Relaxed structures: AgAl

Films of AgAl with (001) faces were cut to different thicknesses. Each has the bulk's composition, and bare surfaces. The in-plane lattice was held at the bulk's, and all atoms relaxed.

The (001) surface of AgAl (P21/m), 6.6 Å film, relaxed in r2SCAN:
8
Lattice="6.6613 0 0 0 3.0113 0 0 0 18.5614" pbc="T T F"
Ag 0.434 2.258 6.611
Al 5.018 0.753 7.218
Ag 2.974 2.258 7.978
Al 0.829 0.753 8.877
Al 5.293 2.258 9.684
Ag 3.148 0.753 10.583
Al 1.104 2.258 11.343
Ag 5.688 0.753 11.95

The (001) surface of AgAl (P21/m), 6.6 Å film, relaxed in PBEsol:
8
Lattice="6.6309 0 0 0 3.01 0 0 0 18.5614" pbc="T T F"
Ag 0.441 2.258 6.677
Al 4.979 0.753 7.164
Ag 2.978 2.258 7.997
Al 0.845 0.753 8.9
Al 5.249 2.258 9.661
Ag 3.116 0.753 10.564
Al 1.115 2.258 11.398
Ag 5.653 0.753 11.884

The (001) surface of AgAl (P21/m), 13.3 Å film, relaxed in r2SCAN:
16
Lattice="6.6613 0 0 0 3.0113 0 0 0 25.1952" pbc="T T F"
Al 4.753 0.753 6.797
Ag 0.225 2.258 6.921
Ag 2.892 2.258 7.967
Al 0.921 0.753 9.078
Al 5.251 2.258 9.308
Ag 3.279 0.753 10.5
Ag 6.119 0.753 11.387
Al 1.654 2.258 12.039
Al 3.929 0.753 13.156
Ag 6.125 2.258 13.809
Ag 2.303 2.258 14.695
Al 0.332 0.753 15.888
Al 4.662 2.258 16.117
Ag 2.69 0.753 17.228
Ag 5.358 0.753 18.275
Al 0.829 2.258 18.398

The (001) surface of AgAl (P21/m), 13.3 Å film, relaxed in PBEsol:
16
Lattice="6.6309 0 0 0 3.01 0 0 0 25.1952" pbc="T T F"
Al 4.658 0.753 6.79
Ag 0.142 2.258 7.056
Ag 2.847 2.258 8.014
Al 0.917 0.753 9.143
Al 5.181 2.258 9.356
Ag 3.24 0.753 10.53
Ag 6.062 0.753 11.396
Al 1.618 2.258 12.045
Al 3.939 0.753 13.151
Ag 6.126 2.258 13.799
Ag 2.317 2.258 14.665
Al 0.376 0.753 15.839
Al 4.64 2.258 16.052
Ag 2.711 0.753 17.182
Ag 5.415 0.753 18.14
Al 0.9 2.258 18.405

The (001) surface of AgAl (P21/m), 19.9 Å film, relaxed in r2SCAN:
24
Lattice="6.6613 0 0 0 3.0113 0 0 0 31.829" pbc="T T F"
Al 4.817 0.753 6.762
Ag 0.291 2.258 6.885
Ag 2.954 2.258 7.946
Al 0.981 0.753 9.046
Al 5.31 2.258 9.276
Ag 3.338 0.753 10.485
Ag 6.18 0.753 11.35
Al 1.722 2.258 12.017
Al 3.986 0.753 13.156
Ag 6.208 2.258 13.761
Ag 2.309 2.258 14.683
Al 0.37 0.753 15.895
Al 4.673 2.258 15.934
Ag 2.734 0.753 17.146
Ag 5.496 0.753 18.068
Al 1.058 2.258 18.673
Al 3.322 0.753 19.812
Ag 5.525 2.258 20.479
Ag 1.705 2.258 21.344
Al 6.395 0.753 22.553
Al 4.063 2.258 22.783
Ag 2.09 0.753 23.883
Ag 4.752 0.753 24.944
Al 0.227 2.258 25.067

The (001) surface of AgAl (P21/m), 19.9 Å film, relaxed in PBEsol:
24
Lattice="6.6309 0 0 0 3.01 0 0 0 31.829" pbc="T T F"
Al 4.654 0.753 6.797
Ag 0.141 2.258 7.06
Ag 2.843 2.258 8.024
Al 0.916 0.753 9.149
Al 5.184 2.258 9.361
Ag 3.241 0.753 10.535
Ag 6.065 0.753 11.399
Al 1.63 2.258 12.05
Al 3.942 0.753 13.158
Ag 6.149 2.258 13.793
Ag 2.308 2.258 14.686
Al 0.381 0.753 15.858
Al 4.639 2.258 15.971
Ag 2.713 0.753 17.143
Ag 5.502 0.753 18.036
Al 1.079 2.258 18.671
Al 3.391 0.753 19.779
Ag 5.587 2.258 20.43
Ag 1.779 2.258 21.294
Al 6.468 0.753 22.468
Al 4.104 2.258 22.68
Ag 2.178 0.753 23.805
Ag 4.88 0.753 24.769
Al 0.367 2.258 25.032
